Relaxed structures: Pd3CoPtNi7

In Pd3CoPtNi7, a fraction x of the Co atoms was replaced by Mn. Every composition used one cell of 24 atoms with 2 of these sites, and the atoms and the lattice relaxed.

Pd3CoPtNi7 (Pmm2), spin-polarized, relaxed in PBEsol:
{"group": "Pmm2", "cell": {"a": 3.659, "b": 3.668, "c": 10.709}, "sites": [["Co", "1b", 0, 0.5, 0.1603], ["Ni", "1b", 0, 0.5, 0.5072], ["Ni", "1b", 0, 0.5, 0.8321], ["Ni", "1c", 0.5, 0, 0.1603], ["Ni", "1c", 0.5, 0, 0.5057], ["Ni", "1c", 0.5, 0, 0.8336], ["Ni", "1d", 0.5, 0.5, 0.6705], ["Ni", "1d", 0.5, 0.5, 0.9978], ["Pd", "1a", 0, 0, 0.3332], ["Pd", "1a", 0, 0, 0.6698], ["Pd", "1a", 0, 0, 0.9969], ["Pt", "1d", 0.5, 0.5, 0.3326]]}

Pd6MnCoPt2Ni14 (Fmm2), spin-polarized, relaxed in r2SCAN:
{"group": "Fmm2", "cell": {"a": 7.371, "b": 7.431, "c": 21.645}, "sites": [["Co", "4a", 0, 0, 0.1694], ["Mn", "4a", 0, 0, 0.67], ["Ni", "4a", 0, 0, 0.3359], ["Ni", "4a", 0, 0, 0.4961], ["Ni", "4a", 0, 0, 0.834], ["Ni", "4a", 0, 0, 0.9945], ["Ni", "8b", 0.25, 0.25, 0.1695], ["Ni", "8b", 0.25, 0.25, 0.3338], ["Ni", "8b", 0.25, 0.25, 0.4965], ["Ni", "8d", 0.2461, 0, 0.253], ["Ni", "8d", 0.2498, 0, 0.915], ["Pd", "8c", 0, 0.2483, 0.2531], ["Pd", "8c", 0, 0.2494, 0.5819], ["Pd", "8c", 0, 0.25, 0.9151], ["Pt", "8d", 0.2473, 0, 0.0821]]}

Pd3MnPtNi7 (Pmm2), spin-polarized, relaxed in PBEsol:
{"group": "Pmm2", "cell": {"a": 3.667, "b": 3.681, "c": 10.795}, "sites": [["Mn", "1d", 0.5, 0.5, 0.1605], ["Ni", "1a", 0, 0, 0.1608], ["Ni", "1a", 0, 0, 0.5074], ["Ni", "1a", 0, 0, 0.8322], ["Ni", "1b", 0, 0.5, 0.6706], ["Ni", "1b", 0, 0.5, 0.9926], ["Ni", "1d", 0.5, 0.5, 0.5105], ["Ni", "1d", 0.5, 0.5, 0.8294], ["Pd", "1c", 0.5, 0, 0.3364], ["Pd", "1c", 0.5, 0, 0.67], ["Pd", "1c", 0.5, 0, 0.9936], ["Pt", "1b", 0, 0.5, 0.336]]}

Pd3MnPtNi7 (Pmm2), spin-polarized, relaxed in r2SCAN:
{"group": "Pmm2", "cell": {"a": 3.704, "b": 3.718, "c": 10.852}, "sites": [["Mn", "1b", 0, 0.5, 0.1606], ["Ni", "1b", 0, 0.5, 0.5107], ["Ni", "1b", 0, 0.5, 0.8291], ["Ni", "1c", 0.5, 0, 0.1612], ["Ni", "1c", 0.5, 0, 0.5081], ["Ni", "1c", 0.5, 0, 0.8315], ["Ni", "1d", 0.5, 0.5, 0.67], ["Ni", "1d", 0.5, 0.5, 0.9909], ["Pd", "1a", 0, 0, 0.3378], ["Pd", "1a", 0, 0, 0.6699], ["Pd", "1a", 0, 0, 0.9921], ["Pt", "1d", 0.5, 0.5, 0.3381]]}
